Relaxed structures: CdBe4S2Se3

A uniaxial stress strained CdBe4S2Se3 along [010]. Positive strain is tensile. Indices refer to the conventional cell of the ordered crystal (Imm2). On the tetragonal axes of the simpler crystal in which S and Se aren't told apart, [010] is of the type <100>. The atoms and the rest of the lattice relaxed, so that the only stress is the imposed one.

CdBe4S2Se3 (Imm2), relaxed in LDA (VASP):
{"group": "Imm2", "cell": {"a": 3.606, "b": 3.606, "c": 26.472}, "sites": [["Be", "2a", 0, 0, 0.1179], ["Be", "2a", 0, 0, 0.2898], ["Be", "2a", 0, 0, 0.704], ["Be", "2a", 0, 0, 0.8863], ["Cd", "2a", 0, 0, 0.502], ["S", "2b", 0, 0.5, 0.247], ["S", "2b", 0, 0.5, 0.661], ["Se", "2b", 0, 0.5, 0.0709], ["Se", "2b", 0, 0.5, 0.4331], ["Se", "2b", 0, 0.5, 0.838]]}

CdBe4S2Se3 (Imm2), relaxed in SCAN+rVV10 (VASP):
{"group": "Imm2", "cell": {"a": 3.641, "b": 3.642, "c": 26.778}, "sites": [["Be", "2b", 0, 0.5, 0.1137], ["Be", "2b", 0, 0.5, 0.296], ["Be", "2b", 0, 0.5, 0.71], ["Be", "2b", 0, 0.5, 0.8823], ["Cd", "2b", 0, 0.5, 0.498], ["S", "2a", 0, 0, 0.253], ["S", "2a", 0, 0, 0.8391], ["Se", "2a", 0, 0, 0.067], ["Se", "2a", 0, 0, 0.4292], ["Se", "2a", 0, 0, 0.6619]]}

CdBe4S2Se3 (Imm2), -3% uniaxial strain along [010], relaxed in r2SCAN (our DFT code):
{"group": "Imm2", "cell": {"a": 3.547, "b": 3.659, "c": 27.196}, "sites": [["Be", "2b", 0, 0.5, 0.1134], ["Be", "2b", 0, 0.5, 0.2957], ["Be", "2b", 0, 0.5, 0.7096], ["Be", "2b", 0, 0.5, 0.8821], ["Cd", "2b", 0, 0.5, 0.4975], ["S", "2a", 0, 0, 0.2532], ["S", "2a", 0, 0, 0.8394], ["Se", "2a", 0, 0, 0.0673], ["Se", "2a", 0, 0, 0.4297], ["Se", "2a", 0, 0, 0.6621]]}

CdBe4S2Se3 (Imm2), -3% uniaxial strain along [010], relaxed in PBEsol (our DFT code):
{"group": "Imm2", "cell": {"a": 3.523, "b": 3.635, "c": 27.003}, "sites": [["Be", "2a", 0, 0, 0.1133], ["Be", "2a", 0, 0, 0.2957], ["Be", "2a", 0, 0, 0.7098], ["Be", "2a", 0, 0, 0.8819], ["Cd", "2a", 0, 0, 0.4974], ["S", "2b", 0, 0.5, 0.2533], ["S", "2b", 0, 0.5, 0.8394], ["Se", "2b", 0, 0.5, 0.0673], ["Se", "2b", 0, 0.5, 0.4297], ["Se", "2b", 0, 0.5, 0.6622]]}

CdBe4S2Se3 (Imm2), -3% uniaxial strain along [010], relaxed in LDA (VASP):
{"group": "Imm2", "cell": {"a": 3.498, "b": 3.609, "c": 26.812}, "sites": [["Be", "2b", 0, 0.5, 0.1132], ["Be", "2b", 0, 0.5, 0.2957], ["Be", "2b", 0, 0.5, 0.7098], ["Be", "2b", 0, 0.5, 0.8819], ["Cd", "2b", 0, 0.5, 0.4974], ["S", "2a", 0, 0, 0.2533], ["S", "2a", 0, 0, 0.8394], ["Se", "2a", 0, 0, 0.0674], ["Se", "2a", 0, 0, 0.4297], ["Se", "2a", 0, 0, 0.6622]]}

CdBe4S2Se3 (Imm2), -3% uniaxial strain along [010], relaxed in SCAN+rVV10 (VASP):
{"group": "Imm2", "cell": {"a": 3.532, "b": 3.644, "c": 27.124}, "sites": [["Be", "2a", 0, 0, 0.1133], ["Be", "2a", 0, 0, 0.2957], ["Be", "2a", 0, 0, 0.7098], ["Be", "2a", 0, 0, 0.882], ["Cd", "2a", 0, 0, 0.4973], ["S", "2b", 0, 0.5, 0.2533], ["S", "2b", 0, 0.5, 0.8394], ["Se", "2b", 0, 0.5, 0.0673], ["Se", "2b", 0, 0.5, 0.4296], ["Se", "2b", 0, 0.5, 0.6622]]}

CdBe4S2Se3 (Imm2), -1.5% uniaxial strain along [010], relaxed in r2SCAN (our DFT code):
{"group": "Imm2", "cell": {"a": 3.602, "b": 3.658, "c": 27.036}, "sites": [["Be", "2a", 0, 0, 0.1136], ["Be", "2a", 0, 0, 0.2958], ["Be", "2a", 0, 0, 0.7098], ["Be", "2a", 0, 0, 0.8822], ["Cd", "2a", 0, 0, 0.4978], ["S", "2b", 0, 0.5, 0.253], ["S", "2b", 0, 0.5, 0.8392], ["Se", "2b", 0, 0.5, 0.0671], ["Se", "2b", 0, 0.5, 0.4295], ["Se", "2b", 0, 0.5, 0.662]]}

CdBe4S2Se3 (Imm2), -1.5% uniaxial strain along [010], relaxed in PBEsol (our DFT code):
{"group": "Imm2", "cell": {"a": 3.577, "b": 3.634, "c": 26.837}, "sites": [["Be", "2a", 0, 0, 0.1135], ["Be", "2a", 0, 0, 0.2958], ["Be", "2a", 0, 0, 0.71], ["Be", "2a", 0, 0, 0.882], ["Cd", "2a", 0, 0, 0.4977], ["S", "2b", 0, 0.5, 0.2531], ["S", "2b", 0, 0.5, 0.8392], ["Se", "2b", 0, 0.5, 0.0671], ["Se", "2b", 0, 0.5, 0.4294], ["Se", "2b", 0, 0.5, 0.6621]]}

CdBe4S2Se3 (Imm2), -1.5% uniaxial strain along [010], relaxed in LDA (VASP):
{"group": "Imm2", "cell": {"a": 3.552, "b": 3.607, "c": 26.645}, "sites": [["Be", "2a", 0, 0, 0.1135], ["Be", "2a", 0, 0, 0.2958], ["Be", "2a", 0, 0, 0.71], ["Be", "2a", 0, 0, 0.882], ["Cd", "2a", 0, 0, 0.4977], ["S", "2b", 0, 0.5, 0.2531], ["S", "2b", 0, 0.5, 0.8392], ["Se", "2b", 0, 0.5, 0.0672], ["Se", "2b", 0, 0.5, 0.4294], ["Se", "2b", 0, 0.5, 0.6621]]}

CdBe4S2Se3 (Imm2), -1.5% uniaxial strain along [010], relaxed in SCAN+rVV10 (VASP):
{"group": "Imm2", "cell": {"a": 3.587, "b": 3.644, "c": 26.951}, "sites": [["Be", "2b", 0, 0.5, 0.1135], ["Be", "2b", 0, 0.5, 0.2959], ["Be", "2b", 0, 0.5, 0.7099], ["Be", "2b", 0, 0.5, 0.8822], ["Cd", "2b", 0, 0.5, 0.4976], ["S", "2a", 0, 0, 0.2531], ["S", "2a", 0, 0, 0.8393], ["Se", "2a", 0, 0, 0.0671], ["Se", "2a", 0, 0, 0.4294], ["Se", "2a", 0, 0, 0.662]]}

CdBe4S2Se3 (Imm2), +1.5% uniaxial strain along [010], relaxed in r2SCAN (our DFT code):
{"group": "Imm2", "cell": {"a": 3.655, "b": 3.712, "c": 26.701}, "sites": [["Be", "2b", 0, 0.5, 0.1177], ["Be", "2b", 0, 0.5, 0.2898], ["Be", "2b", 0, 0.5, 0.704], ["Be", "2b", 0, 0.5, 0.886], ["Cd", "2b", 0, 0.5, 0.5017], ["S", "2a", 0, 0, 0.2472], ["S", "2a", 0, 0, 0.6612], ["Se", "2a", 0, 0, 0.071], ["Se", "2a", 0, 0, 0.4332], ["Se", "2a", 0, 0, 0.8382]]}

CdBe4S2Se3 (Imm2), +1.5% uniaxial strain along [010], relaxed in PBEsol (our DFT code):
{"group": "Imm2", "cell": {"a": 3.63, "b": 3.686, "c": 26.49}, "sites": [["Be", "2a", 0, 0, 0.1178], ["Be", "2a", 0, 0, 0.2896], ["Be", "2a", 0, 0, 0.7039], ["Be", "2a", 0, 0, 0.886], ["Cd", "2a", 0, 0, 0.5017], ["S", "2b", 0, 0.5, 0.2471], ["S", "2b", 0, 0.5, 0.6613], ["Se", "2b", 0, 0.5, 0.0711], ["Se", "2b", 0, 0.5, 0.4333], ["Se", "2b", 0, 0.5, 0.8382]]}

CdBe4S2Se3 (Imm2), +1.5% uniaxial strain along [010], relaxed in LDA (VASP):
{"group": "Imm2", "cell": {"a": 3.604, "b": 3.66, "c": 26.294}, "sites": [["Be", "2b", 0, 0.5, 0.1178], ["Be", "2b", 0, 0.5, 0.2895], ["Be", "2b", 0, 0.5, 0.7039], ["Be", "2b", 0, 0.5, 0.8861], ["Cd", "2b", 0, 0.5, 0.5017], ["S", "2a", 0, 0, 0.2471], ["S", "2a", 0, 0, 0.6613], ["Se", "2a", 0, 0, 0.0712], ["Se", "2a", 0, 0, 0.4333], ["Se", "2a", 0, 0, 0.8382]]}

CdBe4S2Se3 (Imm2), +1.5% uniaxial strain along [010], relaxed in SCAN+rVV10 (VASP):
{"group": "Imm2", "cell": {"a": 3.638, "b": 3.696, "c": 26.629}, "sites": [["Be", "2b", 0, 0.5, 0.1176], ["Be", "2b", 0, 0.5, 0.2899], ["Be", "2b", 0, 0.5, 0.7041], ["Be", "2b", 0, 0.5, 0.886], ["Cd", "2b", 0, 0.5, 0.5014], ["S", "2a", 0, 0, 0.2475], ["S", "2a", 0, 0, 0.6612], ["Se", "2a", 0, 0, 0.0709], ["Se", "2a", 0, 0, 0.4331], ["Se", "2a", 0, 0, 0.8383]]}

CdBe4S2Se3 (Imm2), +3% uniaxial strain along [010], relaxed in r2SCAN (our DFT code):
{"group": "Imm2", "cell": {"a": 3.654, "b": 3.767, "c": 26.528}, "sites": [["Be", "2a", 0, 0, 0.1176], ["Be", "2a", 0, 0, 0.2896], ["Be", "2a", 0, 0, 0.7039], ["Be", "2a", 0, 0, 0.8859], ["Cd", "2a", 0, 0, 0.5014], ["S", "2b", 0, 0.5, 0.2473], ["S", "2b", 0, 0.5, 0.6614], ["Se", "2b", 0, 0.5, 0.0712], ["Se", "2b", 0, 0.5, 0.4334], ["Se", "2b", 0, 0.5, 0.8383]]}

CdBe4S2Se3 (Imm2), +3% uniaxial strain along [010], relaxed in PBEsol (our DFT code):
{"group": "Imm2", "cell": {"a": 3.629, "b": 3.741, "c": 26.309}, "sites": [["Be", "2b", 0, 0.5, 0.1177], ["Be", "2b", 0, 0.5, 0.2893], ["Be", "2b", 0, 0.5, 0.7038], ["Be", "2b", 0, 0.5, 0.8858], ["Cd", "2b", 0, 0.5, 0.5015], ["S", "2a", 0, 0, 0.2473], ["S", "2a", 0, 0, 0.6615], ["Se", "2a", 0, 0, 0.0714], ["Se", "2a", 0, 0, 0.4334], ["Se", "2a", 0, 0, 0.8383]]}

CdBe4S2Se3 (Imm2), +3% uniaxial strain along [010], relaxed in LDA (VASP):
{"group": "Imm2", "cell": {"a": 3.603, "b": 3.714, "c": 26.111}, "sites": [["Be", "2a", 0, 0, 0.1177], ["Be", "2a", 0, 0, 0.2893], ["Be", "2a", 0, 0, 0.7038], ["Be", "2a", 0, 0, 0.8858], ["Cd", "2a", 0, 0, 0.5014], ["S", "2b", 0, 0.5, 0.2473], ["S", "2b", 0, 0.5, 0.6615], ["Se", "2b", 0, 0.5, 0.0714], ["Se", "2b", 0, 0.5, 0.4334], ["Se", "2b", 0, 0.5, 0.8383]]}

CdBe4S2Se3 (Imm2), +3% uniaxial strain along [010], relaxed in SCAN+rVV10 (VASP):
{"group": "Imm2", "cell": {"a": 3.637, "b": 3.75, "c": 26.444}, "sites": [["Be", "2a", 0, 0, 0.1176], ["Be", "2a", 0, 0, 0.2897], ["Be", "2a", 0, 0, 0.7041], ["Be", "2a", 0, 0, 0.8858], ["Cd", "2a", 0, 0, 0.501], ["S", "2b", 0, 0.5, 0.2476], ["S", "2b", 0, 0.5, 0.6615], ["Se", "2b", 0, 0.5, 0.0711], ["Se", "2b", 0, 0.5, 0.4332], ["Se", "2b", 0, 0.5, 0.8384]]}

CdBe4S2Se3 (Imm2), +3% uniaxial strain along [010], other dimensions held, relaxed in r2SCAN (our DFT code):
{"group": "Imm2", "cell": {"a": 3.657, "b": 3.767, "c": 26.871}, "sites": [["Be", "2a", 0, 0, 0.1175], ["Be", "2a", 0, 0, 0.2898], ["Be", "2a", 0, 0, 0.7039], ["Be", "2a", 0, 0, 0.886], ["Cd", "2a", 0, 0, 0.5014], ["S", "2b", 0, 0.5, 0.2473], ["S", "2b", 0, 0.5, 0.6612], ["Se", "2b", 0, 0.5, 0.071], ["Se", "2b", 0, 0.5, 0.4335], ["Se", "2b", 0, 0.5, 0.8384]]}

CdBe4S2Se3 (Imm2), +3% uniaxial strain along [010], other dimensions held, relaxed in PBEsol (our DFT code):
{"group": "Imm2", "cell": {"a": 3.632, "b": 3.741, "c": 26.666}, "sites": [["Be", "2a", 0, 0, 0.1175], ["Be", "2a", 0, 0, 0.2895], ["Be", "2a", 0, 0, 0.7038], ["Be", "2a", 0, 0, 0.886], ["Cd", "2a", 0, 0, 0.5015], ["S", "2b", 0, 0.5, 0.2473], ["S", "2b", 0, 0.5, 0.6613], ["Se", "2b", 0, 0.5, 0.0711], ["Se", "2b", 0, 0.5, 0.4336], ["Se", "2b", 0, 0.5, 0.8384]]}

CdBe4S2Se3 (Imm2), +3% uniaxial strain along [010], other dimensions held, relaxed in LDA (VASP):
{"group": "Imm2", "cell": {"a": 3.606, "b": 3.714, "c": 26.473}, "sites": [["Be", "2b", 0, 0.5, 0.1175], ["Be", "2b", 0, 0.5, 0.2895], ["Be", "2b", 0, 0.5, 0.7038], ["Be", "2b", 0, 0.5, 0.886], ["Cd", "2b", 0, 0.5, 0.5014], ["S", "2a", 0, 0, 0.2473], ["S", "2a", 0, 0, 0.6613], ["Se", "2a", 0, 0, 0.0711], ["Se", "2a", 0, 0, 0.4336], ["Se", "2a", 0, 0, 0.8384]]}

CdBe4S2Se3 (Imm2), +3% uniaxial strain along [010], other dimensions held, relaxed in SCAN+rVV10 (VASP):
{"group": "Imm2", "cell": {"a": 3.642, "b": 3.75, "c": 26.778}, "sites": [["Be", "2a", 0, 0, 0.1175], ["Be", "2a", 0, 0, 0.2898], ["Be", "2a", 0, 0, 0.7039], ["Be", "2a", 0, 0, 0.8861], ["Cd", "2a", 0, 0, 0.5013], ["S", "2b", 0, 0.5, 0.2473], ["S", "2b", 0, 0.5, 0.6612], ["Se", "2b", 0, 0.5, 0.071], ["Se", "2b", 0, 0.5, 0.4335], ["Se", "2b", 0, 0.5, 0.8384]]}
